Relaxed structures: NbMnRuIr

One point defect at a time was put into NbMnRuIr: Ir-on-Mn antisite; Nb-on-Ru antisite; Ir-on-Ru antisite. The perfect cell has 32 atoms. Its lattice was held, and the atoms relaxed.

A neutral Ir-on-Mn antisite in NbMnRuIr (F-43m), 32-atom cell, spin-polarized, relaxed in r2SCAN:
{"group": "R3m", "cell": {"a": 8.798, "c": 21.55}, "sites": [["Ir", "3a", 0, 0, 0.1273], ["Ir", "3a", 0, 0, 0.262], ["Ir", "3a", 0, 0, 0.6286], ["Ir", "9b", 0.0014, 0.5007, 0.1247], ["Ir", "9b", 0.0157, 0.5079, 0.6234], ["Mn", "3a", 0, 0, 0.7513], ["Mn", "9b", 0.0028, 0.5014, 0.7494], ["Mn", "9b", 0.0053, 0.5026, 0.2499], ["Nb", "3a", 0, 0, 0.0039], ["Nb", "3a", 0, 0, 0.5054], ["Nb", "9b", 0.0012, 0.5006, 0.4999], ["Nb", "9b", 0.0185, 0.5092, 0.9979], ["Ru", "3a", 0, 0, 0.3865], ["Ru", "3a", 0, 0, 0.8764], ["Ru", "9b", 0.0032, 0.5016, 0.873], ["Ru", "9b", 0.005, 0.5025, 0.3746]]}

A neutral Ir-on-Mn antisite in NbMnRuIr (F-43m), 32-atom cell, spin-polarized, relaxed in PBEsol:
{"group": "R3m", "cell": {"a": 8.716, "c": 21.349}, "sites": [["Ir", "3a", 0, 0, 0.129], ["Ir", "3a", 0, 0, 0.264], ["Ir", "3a", 0, 0, 0.6314], ["Ir", "9b", 0.0026, 0.5013, 0.1245], ["Ir", "9b", 0.0186, 0.5093, 0.622], ["Mn", "3a", 0, 0, 0.7531], ["Mn", "9b", 0.0033, 0.5017, 0.7482], ["Mn", "9b", 0.0077, 0.5039, 0.2496], ["Nb", "3a", 0, 0, 0.0057], ["Nb", "3a", 0, 0, 0.5087], ["Nb", "9b", 0.0041, 0.502, 0.4986], ["Nb", "9b", 0.0225, 0.5113, 0.9979], ["Ru", "3a", 0, 0, 0.3901], ["Ru", "3a", 0, 0, 0.8775], ["Ru", "9b", 0.006, 0.503, 0.8721], ["Ru", "9b", 0.0078, 0.5039, 0.3739]]}

A neutral Nb-on-Ru antisite in NbMnRuIr (F-43m), 32-atom cell, spin-polarized, relaxed in r2SCAN:
{"group": "F-43m", "cell": {"a": 12.442}, "sites": [["Ir", "4a", 0, 0, 0], ["Ir", "4b", 0, 0, 0.5], ["Ir", "24g", 0.0005, 0.25, 0.75], ["Mn", "16e", 0.125, 0.125, 0.875], ["Mn", "16e", 0.1254, 0.1254, 0.3746], ["Nb", "4d", 0.25, 0.25, 0.75], ["Nb", "16e", 0.1222, 0.1222, 0.6222], ["Nb", "16e", 0.1256, 0.1256, 0.1256], ["Ru", "4c", 0.25, 0.25, 0.25], ["Ru", "24f", 0, 0, 0.2486]]}

A neutral Nb-on-Ru antisite in NbMnRuIr (F-43m), 32-atom cell, spin-polarized, relaxed in PBEsol:
{"group": "F-43m", "cell": {"a": 12.326}, "sites": [["Ir", "4a", 0, 0, 0], ["Ir", "4b", 0, 0, 0.5], ["Ir", "24g", 0.0002, 0.25, 0.75], ["Mn", "16e", 0.1251, 0.1251, 0.3749], ["Mn", "16e", 0.1259, 0.1259, 0.8741], ["Nb", "4d", 0.25, 0.25, 0.75], ["Nb", "16e", 0.1226, 0.1226, 0.6226], ["Nb", "16e", 0.1255, 0.1255, 0.1255], ["Ru", "4c", 0.25, 0.25, 0.25], ["Ru", "24f", 0, 0, 0.2481]]}

A neutral Ir-on-Ru antisite in NbMnRuIr (F-43m), 32-atom cell, spin-polarized, relaxed in r2SCAN:
{"group": "F-43m", "cell": {"a": 12.442}, "sites": [["Ir", "4a", 0, 0, 0], ["Ir", "4b", 0, 0, 0.5], ["Ir", "4d", 0.25, 0.25, 0.75], ["Ir", "24g", 0, 0.25, 0.75], ["Mn", "16e", 0.1247, 0.1247, 0.8753], ["Mn", "16e", 0.1252, 0.1252, 0.3748], ["Nb", "16e", 0.1242, 0.1242, 0.6242], ["Nb", "16e", 0.125, 0.125, 0.125], ["Ru", "4c", 0.25, 0.25, 0.25], ["Ru", "24f", 0, 0, 0.2502]]}

A neutral Ir-on-Ru antisite in NbMnRuIr (F-43m), 32-atom cell, spin-polarized, relaxed in PBEsol:
{"group": "F-43m", "cell": {"a": 12.326}, "sites": [["Ir", "4a", 0, 0, 0], ["Ir", "4b", 0, 0, 0.5], ["Ir", "4d", 0.25, 0.25, 0.75], ["Ir", "24g", 0, 0.25, 0.25], ["Mn", "16e", 0.1246, 0.1246, 0.8754], ["Mn", "16e", 0.1251, 0.1251, 0.3749], ["Nb", "16e", 0.1241, 0.1241, 0.6241], ["Nb", "16e", 0.125, 0.125, 0.125], ["Ru", "4c", 0.25, 0.25, 0.25], ["Ru", "24f", 0, 0, 0.2501]]}
